Relaxed structures: TaNbO5

In TaNbO5, one Nb atom in 4 was replaced by Ti or Zr. All runs used one cell of 28 atoms, in which the atoms and the lattice relaxed.

Ti substituting for Nb in TaNbO5 (Pm), 1 in 4, relaxed in PBEsol (VASP):
28
Lattice="0 -7.7 0 1.9722 -3.85 6.4682 -7.6729 3.85 0.0557" pbc="T T T"
O -0.952 -3.85 0.85
O -4.796 -3.85 0.915
O -4.788 0 0.9
O -0.946 0 0.866
Ta -2.864 -3.85 1.299
O -6.703 -1.925 1.336
Ta -6.717 0 1.34
Ta -2.872 0 1.327
O -6.703 1.925 1.336
O -2.85 -5.776 1.361
Ta -6.703 -3.85 1.442
O -2.85 -1.924 1.361
O -2.862 -3.85 3.25
O 0.974 -3.85 3.213
O 0.968 -7.7 3.263
O -2.865 0 3.262
Nb -2.828 -7.7 5.125
Ti 0.993 -7.7 5.115
Nb -2.87 -3.85 5.105
Nb 1.012 -3.85 5.095
O 1.005 -9.615 5.186
O 1.005 -5.785 5.186
O -2.807 -5.774 5.259
O -2.807 -1.926 5.259
O -4.739 -7.7 5.665
O -0.917 -7.7 5.653
O -4.746 -3.85 5.655
O -0.913 -3.85 5.655

Zr substituting for Nb in TaNbO5 (Pm), 1 in 4, relaxed in PBEsol (VASP):
28
Lattice="0 -7.7419 0 2.084 -3.871 6.5636 -7.7211 3.871 -0.0605" pbc="T T T"
O -0.985 0 0.801
O -4.844 -3.871 0.904
O -0.974 -3.871 0.881
O -4.808 0 0.913
O -6.744 -1.93 1.205
O -6.744 1.93 1.205
O -2.875 -5.807 1.343
Ta -6.796 -3.871 1.293
Ta -2.922 -3.871 1.319
O -2.875 -1.935 1.343
Ta -6.771 0 1.298
Ta -2.903 0 1.346
O 0.776 -7.742 3.199
O -2.826 -7.742 3.273
O -2.87 -3.871 3.272
O 0.845 -3.871 3.257
O 1.356 -9.748 5.114
O 1.356 -5.736 5.114
Nb -2.756 -3.871 5.133
Nb -2.772 -7.742 5.152
Zr 1.098 -7.742 5.177
Nb 1.072 -3.871 5.161
O -2.666 -5.805 5.254
O -2.666 -1.937 5.254
O -4.638 -7.742 5.662
O -4.585 -3.871 5.715
O -0.81 -3.871 5.732
O -0.871 -7.742 5.784
